Relaxed structures: CuMnO2

Hydrostatic pressure was applied to CuMnO2. The atoms and the lattice relaxed at each pressure.

CuMnO2 (P4/mmm), at 1.5 GPa, spin-polarized, relaxed in PBE (VASP):
{"group": "P4/mmm", "cell": {"a": 2.907, "c": 4.902}, "sites": [["Cu", "1a", 0, 0, 0], ["Mn", "1d", 0.5, 0.5, 0.5], ["O", "1b", 0, 0, 0.5], ["O", "1c", 0.5, 0.5, 0]]}

CuMnO2 (P4/mmm), at 3 GPa, spin-polarized, relaxed in PBE (VASP):
{"group": "P4/mmm", "cell": {"a": 2.909, "c": 4.821}, "sites": [["Cu", "1a", 0, 0, 0], ["Mn", "1d", 0.5, 0.5, 0.5], ["O", "1b", 0, 0, 0.5], ["O", "1c", 0.5, 0.5, 0]]}

CuMnO2 (P4/mmm), at 4.5 GPa, spin-polarized, relaxed in PBE (VASP):
{"group": "P4/mmm", "cell": {"a": 2.912, "c": 4.74}, "sites": [["Cu", "1a", 0, 0, 0], ["Mn", "1d", 0.5, 0.5, 0.5], ["O", "1b", 0, 0, 0.5], ["O", "1c", 0.5, 0.5, 0]]}

CuMnO2 (P4/mmm), at 6 GPa, spin-polarized, relaxed in PBE (VASP):
{"group": "P4/mmm", "cell": {"a": 2.916, "c": 4.666}, "sites": [["Cu", "1a", 0, 0, 0], ["Mn", "1d", 0.5, 0.5, 0.5], ["O", "1b", 0, 0, 0.5], ["O", "1c", 0.5, 0.5, 0]]}
